Relaxed structures: PbS

In PbS, every S atom was replaced by O, Se or Te. Each began in the structure of PbS, and the atoms and the lattice relaxed within its symmetry.

PbS (Amm2), relaxed in r2SCAN (VASP):
{"group": "Amm2", "cell": {"a": 4.12, "b": 10.519, "c": 8.478}, "sites": [["Pb", "2a", 0, 0, 0.9982], ["Pb", "4e", 0.5, 0.2374, 0.2409], ["S", "2b", 0.5, 0, 0.7857], ["S", "4d", 0, 0.2258, 0.4544]]}

PbS (Amm2), relaxed in PBEsol (ABINIT):
{"group": "Amm2", "cell": {"a": 4.092, "b": 10.359, "c": 8.174}, "sites": [["Pb", "2a", 0, 0, 0.0059], ["Pb", "4e", 0.5, 0.2366, 0.2317], ["S", "2b", 0.5, 0, 0.7848], ["S", "4d", 0, 0.2233, 0.4602]]}

PbS (Amm2), relaxed in r2SCAN-L (VASP):
{"group": "Amm2", "cell": {"a": 4.132, "b": 10.578, "c": 8.439}, "sites": [["Pb", "2a", 0, 0, 0.9991], ["Pb", "4e", 0.5, 0.2389, 0.2396], ["S", "2b", 0.5, 0, 0.7856], ["S", "4d", 0, 0.2271, 0.4553]]}

PbS (Amm2), relaxed in B1WC (VASP):
{"group": "Amm2", "cell": {"a": 4.063, "b": 10.232, "c": 8.27}, "sites": [["Pb", "2a", 0, 0, 0.0023], ["Pb", "4e", 0.5, 0.2336, 0.2373], ["S", "2b", 0.5, 0, 0.7856], ["S", "4d", 0, 0.2218, 0.4561]]}

PbS (Amm2), relaxed in HSE06 (VASP):
{"group": "Amm2", "cell": {"a": 4.115, "b": 11.061, "c": 8.577}, "sites": [["Pb", "2a", 0, 0, 0.998], ["Pb", "4e", 0.5, 0.2492, 0.7421], ["S", "2b", 0.5, 0, 0.7894], ["S", "4d", 0, 0.2398, 0.4515]]}

PbS (Amm2), relaxed in LDA (SIESTA):
{"group": "Amm2", "cell": {"a": 4.061, "b": 9.951, "c": 8.027}, "sites": [["Pb", "2a", 0, 0, 0.9963], ["Pb", "4e", 0.5, 0.2218, 0.2347], ["S", "2b", 0.5, 0, 0.7696], ["S", "4d", 0, 0.2103, 0.4696]]}

PbO (Amm2), unstable to distortion according to a learned potential, relaxed in r2SCAN (VASP) (doubtful):
{"group": "Amm2", "cell": {"a": 3.625, "b": 10.043, "c": 8.328}, "sites": [["O", "2b", 0.5, 0, 0.8414], ["O", "4d", 0, 0.2155, 0.9084], ["Pb", "2a", 0, 0, 0.0179], ["Pb", "4e", 0.5, 0.2154, 0.7492]]}

PbO (Amm2), unstable to distortion according to a learned potential, relaxed in PBEsol (ABINIT):
{"group": "Amm2", "cell": {"a": 3.622, "b": 9.718, "c": 8.037}, "sites": [["O", "2b", 0.5, 0, 0.8351], ["O", "4d", 0, 0.2262, 0.9138], ["Pb", "2a", 0, 0, 0.0194], ["Pb", "4e", 0.5, 0.2257, 0.7463]]}

PbO (Amm2), unstable to distortion according to a learned potential, relaxed in r2SCAN-L (VASP):
{"group": "Amm2", "cell": {"a": 3.643, "b": 10.244, "c": 8.165}, "sites": [["O", "2b", 0.5, 0, 0.8417], ["O", "4d", 0, 0.212, 0.9095], ["Pb", "2a", 0, 0, 0.0213], ["Pb", "4e", 0.5, 0.2115, 0.7463]]}

PbO (Amm2), unstable to distortion according to a learned potential, relaxed in B1WC (VASP):
{"group": "Amm2", "cell": {"a": 3.58, "b": 9.639, "c": 8.328}, "sites": [["O", "2b", 0.5, 0, 0.8391], ["O", "4d", 0, 0.2229, 0.909], ["Pb", "2a", 0, 0, 0.0157], ["Pb", "4e", 0.5, 0.2236, 0.7509]]}

PbO (Amm2), unstable to distortion according to a learned potential, relaxed in HSE06 (VASP):
{"group": "Amm2", "cell": {"a": 3.619, "b": 10.055, "c": 8.845}, "sites": [["O", "2b", 0.5, 0, 0.8434], ["O", "4d", 0, 0.2125, 0.9037], ["Pb", "2a", 0, 0, 0.0085], ["Pb", "4e", 0.5, 0.2138, 0.7576]]}

PbO (Amm2), unstable to distortion according to a learned potential, relaxed in LDA (SIESTA) (doubtful: it relaxed to a cell whose proportions differ from the given one's by over 8%):
{"group": "Amm2", "cell": {"a": 3.604, "b": 9.72, "c": 7.296}, "sites": [["O", "2b", 0.5, 0, 0.8307], ["O", "4d", 0, 0.2305, 0.9253], ["Pb", "2a", 0, 0, 0.0357], ["Pb", "4e", 0.5, 0.2251, 0.7287]]}

PbSe (Amm2), held on the lattice of PbS, relaxed in r2SCAN (VASP):
{"group": "Amm2", "cell": {"a": 4.121, "b": 10.525, "c": 8.473}, "sites": [["Pb", "2a", 0, 0, 0.9927], ["Pb", "4e", 0.5, 0.2222, 0.2387], ["Se", "2b", 0.5, 0, 0.7661], ["Se", "4d", 0, 0.2105, 0.4693]]}

PbSe (Amm2), held on the lattice of PbS, relaxed in PBEsol (ABINIT):
{"group": "Amm2", "cell": {"a": 4.085, "b": 10.38, "c": 8.174}, "sites": [["Pb", "2a", 0, 0, 0.9939], ["Pb", "4e", 0.5, 0.2178, 0.234], ["Se", "2b", 0.5, 0, 0.7584], ["Se", "4d", 0, 0.2072, 0.4771]]}

PbSe (Amm2), held on the lattice of PbS, relaxed in r2SCAN-L (VASP):
{"group": "Amm2", "cell": {"a": 4.132, "b": 10.584, "c": 8.439}, "sites": [["Pb", "2a", 0, 0, 0.9914], ["Pb", "4e", 0.5, 0.2221, 0.2385], ["Se", "2b", 0.5, 0, 0.7633], ["Se", "4d", 0, 0.2107, 0.4714]]}

PbSe (Amm2), held on the lattice of PbS, relaxed in LDA (SIESTA):
{"group": "Amm2", "cell": {"a": 4.054, "b": 9.977, "c": 8.034}, "sites": [["Pb", "2a", 0, 0, 0.985], ["Pb", "4e", 0.5, 0.2025, 0.2378], ["Se", "2b", 0.5, 0, 0.7457], ["Se", "4d", 0, 0.1941, 0.4841]]}
